CsKGa2Pb2 (P4mm)

CsKGa2Pb2 was built from CsKIn2Pb2 (P4mm) by replacing In by Ga.

VASP relaxed the cell in r2SCAN, with PBE PAW potentials (K_sv, Ga_d, Cs_sv, Pb_d), a 450 eV cutoff, Gaussian smearing of 0.1 eV. A copy was also relaxed with PBEsol (VASP) and the machine-learned potential PET-MAD-S 1.6.

Computing times, on virtual CPUs of a shared AMD EPYC server
Method | k-points | One run
r2SCAN (VASP) | 8×8×4 | not given
r2SCAN (GPAW) | 8×8×4 | 6 min on 8 CPUs
PBEsol (VASP) | 8×8×4 | not given
TPSS (VASP) | 8×8×4 | not given
HSE06 (VASP) | 6×6×4 | not given
HSEsol (VASP) | 6×6×4 | not given
PET-MAD-S 1.6 | n/a | under 1 s on 1 CPU
One run is the wall time to compute the 6-atom cell from scratch, at fixed geometry with those k-points, plus any analysis of its bands, orbitals and charges, which differs between methods. HSE06 (VASP) takes its exact exchange from every second k-point along each axis. HSEsol (VASP) takes its exact exchange from every second k-point along each axis.

The density of states is a broadened average over interpolated bands, and can be 20% or more from the value at the Fermi level itself. A review of the runs doubts the density of states from HSE06 (VASP), HSEsol (VASP), r2SCAN (VASP), PBEsol (VASP) and TPSS (VASP), as the k-mesh, or the interpolation on it, may be too coarse.

The crystal is tetragonal (P4mm). Its primitive cell in JSON:
{"lattice_angstrom": [[4.7709, 0.0, 0.0], [0.0, 4.7709, 0.0], [0.0, 0.0, 9.3247]], "species": ["K", "Ga", "Ga", "Cs", "Pb", "Pb"], "fractional": [[0.5, 0.5, 0.3549], [0.5, 0.0, 0.6453], [0.0, 0.5, 0.6453], [0.0, 0.0, 0.0017], [0.0, 0.0, 0.4576], [0.5, 0.5, 0.8267]]}

Property | r2SCAN | PBEsol | PET-MAD-S 1.6
Formation energy (eV/atom) | −0.207 | −0.139 | −0.247
Volume per atom (Å³) | 35.37 | 33.91 | 34.94
Bulk modulus (GPa) | n/a | n/a | 19
Density of states at E_F (states/eV per atom) | 0.22 | 0.29 | n/a

It has no band gap in r2SCAN, and the states at the Fermi level are mainly Pb p and Ga p. It has none in HSE06 or HSEsol either. With 10×10×6 k-points in place of 8×8×4, r2SCAN gives a density of states at E_F of 0.27 states/eV per atom.

At 0 K, PET-MAD-S 1.6 finds no imaginary vibration in a supercell of 48 atoms.